Crystal record: CoAuIn (Imma)

CoAuIn was built from NiAuIn (Imma) by replacing Ni by Co.

Our DFT code relaxed the cell in PBEsol, with our DFT code's soft PAW datasets, plane waves to 420 eV, Gaussian smearing of 0.1 eV. A copy was also relaxed with the hybrid HSE06 (our DFT code) and the machine-learned potential PET-OMat-S.

Computing times, on virtual CPUs of a shared AMD EPYC server
Method | k-points | One run
PBEsol (our DFT code) | 8×8×8 | 41 s on 1 CPU
r2SCAN (our DFT code) | 8×8×8 | 36 s on 1 CPU
OFR2 (VASP) | 8×8×8 | not given
HSE06 (our DFT code) | 7×7×7 | 46 s on 6 CPUs
PET-OMat-S | n/a | under 1 s on 1 CPU
PBEsol+DMFT (w2dynamics) | 8×8×8 | not given
One run is the wall time to compute the 6-atom cell from scratch, at fixed geometry with those k-points, plus any analysis of its bands, orbitals and charges, which differs between methods. DMFT's k-points and times are for primitive cells, which can have fewer atoms, and one run covers its bands and all the iterations of its loop.

The properties listed below are for a state with no moment on Co. Bulk CoAuIn was computed without spin, since parallel spins gain little or nothing in it. At its relaxed geometry under PBEsol, an antiparallel start keeps its moments and ends about 15 meV per magnetic atom lower, which may be the k-mesh's error, so whether it is magnetic is left open. HSE06 tends to make a metal's bands too wide and its moments too large, so a GGA is often nearer to measurement. The density of states is a broadened average over interpolated bands, and can be 20% or more from the value at the Fermi level itself.

Formation energy (eV/atom): PBEsol gives 0.060, HSE06 gives 0.316, PET-OMat-S gives 0.015
Volume per atom (Å³): PBEsol gives 17.76, HSE06 gives 18.11, PET-OMat-S gives 18.83
Bulk modulus (GPa): PBEsol gives 128, HSE06 gives 117, PET-OMat-S gives 94
Density of states at E_F (states/eV per atom): PBEsol gives 0.89, HSE06 gives 0.41
Shear modulus (GPa): PBEsol gives 57, HSE06 gives 56, PET-OMat-S gives 43
Debye temperature from elasticity (K): PBEsol gives 284, HSE06 gives 281, PET-OMat-S gives 248

It has no band gap in PBEsol, and the states at the Fermi level are mainly Co d. It has none in HSE06 either. Dynamical mean-field theory (PBEsol+DMFT in w2dynamics; U = 7.3 eV and J = 0.88 eV on Co d) describes the paramagnet at 600 K. Such results depend on U and J. The paramagnet is a Fermi liquid. It has a mass enhancement of 2.0 and no large unscreened d moment.

At 0 K, PBEsol finds it unstable, with imaginary vibration at the zone centre (down to 45i cm⁻¹), though HSE06 finds no imaginary vibration at the zone centre. In PBEsol it is unstable against its elements.

data_CoAuIn
_symmetry_space_group_name_H-M 'Imma'
_symmetry_Int_Tables_number 74
_cell_length_a 5.539
_cell_length_b 6.51
_cell_length_c 5.91
_cell_angle_alpha 90
_cell_angle_beta 90
_cell_angle_gamma 90
loop_
_atom_site_label
_atom_site_fract_x
_atom_site_fract_y
_atom_site_fract_z
Co1 0.25 0.25 0.75
In1 0 0 0.5
Au1 0 0 0